Relaxed structures: SrPdAgSi2

In SrPdAgSi2, one Sr atom in 5 was replaced by Zr, Ba or La. All runs used one cell of 25 atoms, in which the atoms and the lattice relaxed.

SrPdAgSi2 (I-4m2), relaxed in PBEsol:
{"group": "I-4m2", "cell": {"a": 4.328, "c": 9.985}, "sites": [["Ag", "2d", 0, 0.5, 0.75], ["Pd", "2c", 0, 0.5, 0.25], ["Si", "4e", 0, 0, 0.3805], ["Sr", "2a", 0, 0, 0]]}

SrPdAgSi2 (I-4m2), relaxed in HSE06:
{"group": "I-4m2", "cell": {"a": 4.392, "c": 9.984}, "sites": [["Ag", "2d", 0, 0.5, 0.75], ["Pd", "2c", 0, 0.5, 0.25], ["Si", "4e", 0, 0, 0.3815], ["Sr", "2a", 0, 0, 0]]}

Zr substituting for Sr in SrPdAgSi2 (I-4m2), 1 in 5, relaxed in r2SCAN:
{"group": "I-4", "cell": {"a": 9.523, "c": 10.231}, "sites": [["Ag", "2d", 0, 0.5, 0.75], ["Ag", "8g", 0.1008, 0.2016, 0.251], ["Pd", "2c", 0, 0.5, 0.25], ["Pd", "8g", 0.0974, 0.1974, 0.7523], ["Si", "4e", 0, 0, 0.3842], ["Si", "8g", 0.0966, 0.7098, 0.8866], ["Si", "8g", 0.0988, 0.7122, 0.1142], ["Sr", "8g", 0.0955, 0.6974, 0.4987], ["Zr", "2a", 0, 0, 0]]}

Zr substituting for Sr in SrPdAgSi2 (I-4m2), 1 in 5, relaxed in PBEsol:
{"group": "I-4", "cell": {"a": 9.431, "c": 10.157}, "sites": [["Ag", "2d", 0, 0.5, 0.75], ["Ag", "8g", 0.1005, 0.2011, 0.2507], ["Pd", "2c", 0, 0.5, 0.25], ["Pd", "8g", 0.0979, 0.1982, 0.7517], ["Si", "4e", 0, 0, 0.3834], ["Si", "8g", 0.0973, 0.7084, 0.8855], ["Si", "8g", 0.0987, 0.7103, 0.115], ["Sr", "8g", 0.0963, 0.6976, 0.499], ["Zr", "2a", 0, 0, 0]]}

Zr substituting for Sr in SrPdAgSi2 (I-4m2), 1 in 5, relaxed in HSE06:
{"group": "I-4", "cell": {"a": 9.527, "c": 10.226}, "sites": [["Ag", "2d", 0, 0.5, 0.75], ["Ag", "8g", 0.1011, 0.2021, 0.2516], ["Pd", "2c", 0, 0.5, 0.25], ["Pd", "8g", 0.097, 0.1976, 0.7521], ["Si", "4e", 0, 0, 0.3846], ["Si", "8g", 0.096, 0.7108, 0.8872], ["Si", "8g", 0.099, 0.7143, 0.1138], ["Sr", "8g", 0.0953, 0.6969, 0.4983], ["Zr", "2a", 0, 0, 0]]}

Ba substituting for Sr in SrPdAgSi2 (I-4m2), 1 in 5, relaxed in r2SCAN:
{"group": "I-4", "cell": {"a": 9.861, "c": 10.037}, "sites": [["Ag", "2d", 0, 0.5, 0.75], ["Ag", "8g", 0.1006, 0.2016, 0.2523], ["Ba", "2a", 0, 0, 0], ["Pd", "2c", 0, 0.5, 0.25], ["Pd", "8g", 0.101, 0.2019, 0.7476], ["Si", "4e", 0, 0, 0.3811], ["Si", "8g", 0.0989, 0.6974, 0.1187], ["Si", "8g", 0.1006, 0.6984, 0.8802], ["Sr", "8g", 0.1009, 0.7004, 0.5005]]}

Ba substituting for Sr in SrPdAgSi2 (I-4m2), 1 in 5, relaxed in PBEsol:
{"group": "I-4", "cell": {"a": 9.746, "c": 9.988}, "sites": [["Ag", "2d", 0, 0.5, 0.75], ["Ag", "8g", 0.1008, 0.2015, 0.2524], ["Ba", "2a", 0, 0, 0], ["Pd", "2c", 0, 0.5, 0.25], ["Pd", "8g", 0.1008, 0.2015, 0.7476], ["Si", "4e", 0, 0, 0.38], ["Si", "8g", 0.0989, 0.6985, 0.1199], ["Si", "8g", 0.1001, 0.699, 0.8794], ["Sr", "8g", 0.1007, 0.7002, 0.5003]]}

Ba substituting for Sr in SrPdAgSi2 (I-4m2), 1 in 5, relaxed in HSE06:
{"group": "I-4", "cell": {"a": 9.892, "c": 9.985}, "sites": [["Ag", "2d", 0, 0.5, 0.75], ["Ag", "8g", 0.1005, 0.2018, 0.2526], ["Ba", "2a", 0, 0, 0], ["Pd", "2c", 0, 0.5, 0.25], ["Pd", "8g", 0.1011, 0.2019, 0.7474], ["Si", "4e", 0, 0, 0.3813], ["Si", "8g", 0.0986, 0.6975, 0.1182], ["Si", "8g", 0.1006, 0.6989, 0.8801], ["Sr", "8g", 0.1009, 0.7002, 0.5006]]}

La substituting for Sr in SrPdAgSi2 (I-4m2), 1 in 5, relaxed in r2SCAN:
{"group": "I-4", "cell": {"a": 9.746, "c": 10.087}, "sites": [["Ag", "2d", 0, 0.5, 0.75], ["Ag", "8g", 0.1008, 0.2016, 0.2515], ["La", "2a", 0, 0, 0], ["Pd", "2c", 0, 0.5, 0.25], ["Pd", "8g", 0.0984, 0.1996, 0.7497], ["Si", "4e", 0, 0, 0.3814], ["Si", "8g", 0.0995, 0.7025, 0.8828], ["Si", "8g", 0.0996, 0.7036, 0.1178], ["Sr", "8g", 0.0988, 0.699, 0.4995]]}

La substituting for Sr in SrPdAgSi2 (I-4m2), 1 in 5, relaxed in PBEsol:
{"group": "I-4", "cell": {"a": 9.642, "c": 10.026}, "sites": [["Ag", "2d", 0, 0.5, 0.75], ["Ag", "8g", 0.1008, 0.2015, 0.2516], ["La", "2a", 0, 0, 0], ["Pd", "2c", 0, 0.5, 0.25], ["Pd", "8g", 0.0987, 0.1999, 0.7494], ["Si", "4e", 0, 0, 0.3805], ["Si", "8g", 0.0993, 0.7035, 0.1186], ["Si", "8g", 0.0995, 0.7024, 0.8819], ["Sr", "8g", 0.099, 0.6989, 0.4996]]}

La substituting for Sr in SrPdAgSi2 (I-4m2), 1 in 5, relaxed in HSE06:
{"group": "I-4", "cell": {"a": 9.767, "c": 10.055}, "sites": [["Ag", "2d", 0, 0.5, 0.75], ["Ag", "8g", 0.1009, 0.2018, 0.2517], ["La", "2a", 0, 0, 0], ["Pd", "2c", 0, 0.5, 0.25], ["Pd", "8g", 0.098, 0.1999, 0.7494], ["Si", "4e", 0, 0, 0.3816], ["Si", "8g", 0.0993, 0.7031, 0.8833], ["Si", "8g", 0.0998, 0.7049, 0.1178], ["Sr", "8g", 0.0988, 0.6985, 0.4993]]}
